Relaxed structures: Cr4N

Hydrostatic pressure was applied to Cr4N. The atoms and the lattice relaxed at each pressure.

Cr4N (Cmmm), relaxed in PBEsol (our DFT code):
{"group": "Cmmm", "cell": {"a": 5.464, "b": 6.875, "c": 2.706}, "sites": [["Cr", "4g", 0.2468, 0.5, 0], ["Cr", "4j", 0, 0.2224, 0.5], ["N", "2c", 0, 0.5, 0.5]]}

Cr4N (Cmmm), relaxed in AM05 (VASP):
{"group": "Cmmm", "cell": {"a": 5.458, "b": 6.854, "c": 2.705}, "sites": [["Cr", "4g", 0.2483, 0.5, 0], ["Cr", "4j", 0, 0.2208, 0.5], ["N", "2c", 0, 0.5, 0.5]]}

Cr4N (Cmmm), relaxed in SCAN (VASP):
{"group": "Cmmm", "cell": {"a": 5.553, "b": 6.745, "c": 2.729}, "sites": [["Cr", "4g", 0.2492, 0, 0], ["Cr", "4j", 0, 0.2151, 0.5], ["N", "2c", 0, 0.5, 0.5]]}

Cr4N (Cmmm), relaxed in mBEEF (VASP):
{"group": "Cmmm", "cell": {"a": 5.635, "b": 6.516, "c": 2.763}, "sites": [["Cr", "4g", 0.2463, 0, 0], ["Cr", "4j", 0, 0.2102, 0.5], ["N", "2c", 0, 0.5, 0.5]]}

Cr4N (Cmmm), relaxed in HSE06 (our DFT code):
{"group": "Cmmm", "cell": {"a": 5.497, "b": 6.701, "c": 2.73}, "sites": [["Cr", "4g", 0.2478, 0.5, 0], ["Cr", "4j", 0, 0.2157, 0.5], ["N", "2c", 0, 0.5, 0.5]]}

Cr4N (Cmmm), relaxed in WC (SIESTA):
{"group": "Cmmm", "cell": {"a": 5.482, "b": 6.896, "c": 2.713}, "sites": [["Cr", "4g", 0.248, 0.5, 0], ["Cr", "4j", 0, 0.2219, 0.5], ["N", "2c", 0, 0.5, 0.5]]}

Cr4N (Cmmm), at 2.5 GPa, relaxed in r2SCAN (our DFT code):
{"group": "Cmmm", "cell": {"a": 5.511, "b": 6.822, "c": 2.719}, "sites": [["Cr", "4g", 0.2476, 0.5, 0], ["Cr", "4j", 0, 0.2198, 0.5], ["N", "2c", 0, 0.5, 0.5]]}

Cr4N (Cmmm), at 2.5 GPa, relaxed in PBEsol (our DFT code):
{"group": "Cmmm", "cell": {"a": 5.448, "b": 6.856, "c": 2.699}, "sites": [["Cr", "4g", 0.2471, 0.5, 0], ["Cr", "4j", 0, 0.2223, 0.5], ["N", "2c", 0, 0.5, 0.5]]}

Cr4N (Cmmm), at 2.5 GPa, relaxed in AM05 (VASP):
{"group": "Cmmm", "cell": {"a": 5.443, "b": 6.834, "c": 2.697}, "sites": [["Cr", "4g", 0.2486, 0.5, 0], ["Cr", "4j", 0, 0.2206, 0.5], ["N", "2c", 0, 0.5, 0.5]]}

Cr4N (Cmmm), at 2.5 GPa, relaxed in SCAN (VASP):
{"group": "Cmmm", "cell": {"a": 5.537, "b": 6.729, "c": 2.721}, "sites": [["Cr", "4g", 0.249, 0, 0], ["Cr", "4j", 0, 0.2151, 0.5], ["N", "2c", 0, 0.5, 0.5]]}

Cr4N (Cmmm), at 2.5 GPa, relaxed in mBEEF (VASP):
{"group": "Cmmm", "cell": {"a": 5.607, "b": 6.518, "c": 2.752}, "sites": [["Cr", "4g", 0.2468, 0, 0], ["Cr", "4j", 0, 0.2104, 0.5], ["N", "2c", 0, 0.5, 0.5]]}

Cr4N (Cmmm), at 2.5 GPa, relaxed in HSE06 (our DFT code):
{"group": "Cmmm", "cell": {"a": 5.479, "b": 6.69, "c": 2.722}, "sites": [["Cr", "4g", 0.2479, 0.5, 0], ["Cr", "4j", 0, 0.2158, 0.5], ["N", "2c", 0, 0.5, 0.5]]}

Cr4N (Cmmm), at 2.5 GPa, relaxed in WC (SIESTA):
{"group": "Cmmm", "cell": {"a": 5.467, "b": 6.875, "c": 2.706}, "sites": [["Cr", "4g", 0.2482, 0.5, 0], ["Cr", "4j", 0, 0.2217, 0.5], ["N", "2c", 0, 0.5, 0.5]]}

Cr4N (Cmmm), at 5 GPa, relaxed in r2SCAN (our DFT code):
{"group": "Cmmm", "cell": {"a": 5.495, "b": 6.804, "c": 2.712}, "sites": [["Cr", "4g", 0.2478, 0.5, 0], ["Cr", "4j", 0, 0.2197, 0.5], ["N", "2c", 0, 0.5, 0.5]]}

Cr4N (Cmmm), at 5 GPa, relaxed in PBEsol (our DFT code):
{"group": "Cmmm", "cell": {"a": 5.432, "b": 6.837, "c": 2.692}, "sites": [["Cr", "4g", 0.2473, 0.5, 0], ["Cr", "4j", 0, 0.2221, 0.5], ["N", "2c", 0, 0.5, 0.5]]}

Cr4N (Cmmm), at 5 GPa, relaxed in AM05 (VASP):
{"group": "Cmmm", "cell": {"a": 5.429, "b": 6.816, "c": 2.691}, "sites": [["Cr", "4g", 0.2489, 0.5, 0], ["Cr", "4j", 0, 0.2205, 0.5], ["N", "2c", 0, 0.5, 0.5]]}

Cr4N (Cmmm), at 5 GPa, relaxed in SCAN (VASP):
{"group": "Cmmm", "cell": {"a": 5.521, "b": 6.714, "c": 2.714}, "sites": [["Cr", "4g", 0.2489, 0, 0], ["Cr", "4j", 0, 0.2151, 0.5], ["N", "2c", 0, 0.5, 0.5]]}

Cr4N (Cmmm), at 5 GPa, relaxed in mBEEF (VASP):
{"group": "Cmmm", "cell": {"a": 5.58, "b": 6.521, "c": 2.741}, "sites": [["Cr", "4g", 0.2472, 0, 0], ["Cr", "4j", 0, 0.2107, 0.5], ["N", "2c", 0, 0.5, 0.5]]}

Cr4N (Cmmm), at 5 GPa, relaxed in HSE06 (our DFT code):
{"group": "Cmmm", "cell": {"a": 5.463, "b": 6.677, "c": 2.715}, "sites": [["Cr", "4g", 0.2479, 0.5, 0], ["Cr", "4j", 0, 0.2159, 0.5], ["N", "2c", 0, 0.5, 0.5]]}

Cr4N (Cmmm), at 5 GPa, relaxed in WC (SIESTA):
{"group": "Cmmm", "cell": {"a": 5.451, "b": 6.858, "c": 2.7}, "sites": [["Cr", "4g", 0.2485, 0.5, 0], ["Cr", "4j", 0, 0.2216, 0.5], ["N", "2c", 0, 0.5, 0.5]]}

Cr4N (Cmmm), at 7.5 GPa, relaxed in r2SCAN (our DFT code):
{"group": "Cmmm", "cell": {"a": 5.48, "b": 6.787, "c": 2.705}, "sites": [["Cr", "4g", 0.248, 0.5, 0], ["Cr", "4j", 0, 0.2196, 0.5], ["N", "2c", 0, 0.5, 0.5]]}

Cr4N (Cmmm), at 7.5 GPa, relaxed in PBEsol (our DFT code):
{"group": "Cmmm", "cell": {"a": 5.418, "b": 6.819, "c": 2.686}, "sites": [["Cr", "4g", 0.2476, 0.5, 0], ["Cr", "4j", 0, 0.222, 0.5], ["N", "2c", 0, 0.5, 0.5]]}

Cr4N (Cmmm), at 7.5 GPa, relaxed in AM05 (VASP):
{"group": "Cmmm", "cell": {"a": 5.415, "b": 6.798, "c": 2.684}, "sites": [["Cr", "4g", 0.2491, 0.5, 0], ["Cr", "4j", 0, 0.2204, 0.5], ["N", "2c", 0, 0.5, 0.5]]}

Cr4N (Cmmm), at 7.5 GPa, relaxed in SCAN (VASP):
{"group": "Cmmm", "cell": {"a": 5.504, "b": 6.701, "c": 2.707}, "sites": [["Cr", "4g", 0.2488, 0, 0], ["Cr", "4j", 0, 0.2151, 0.5], ["N", "2c", 0, 0.5, 0.5]]}

Cr4N (Cmmm), at 7.5 GPa, relaxed in mBEEF (VASP):
{"group": "Cmmm", "cell": {"a": 5.553, "b": 6.524, "c": 2.731}, "sites": [["Cr", "4g", 0.2475, 0, 0], ["Cr", "4j", 0, 0.211, 0.5], ["N", "2c", 0, 0.5, 0.5]]}

Cr4N (Cmmm), at 7.5 GPa, relaxed in HSE06 (our DFT code):
{"group": "Cmmm", "cell": {"a": 5.447, "b": 6.665, "c": 2.707}, "sites": [["Cr", "4g", 0.248, 0.5, 0], ["Cr", "4j", 0, 0.2159, 0.5], ["N", "2c", 0, 0.5, 0.5]]}

Cr4N (Cmmm), at 7.5 GPa, relaxed in WC (SIESTA):
{"group": "Cmmm", "cell": {"a": 5.436, "b": 6.843, "c": 2.693}, "sites": [["Cr", "4g", 0.2488, 0.5, 0], ["Cr", "4j", 0, 0.2216, 0.5], ["N", "2c", 0, 0.5, 0.5]]}
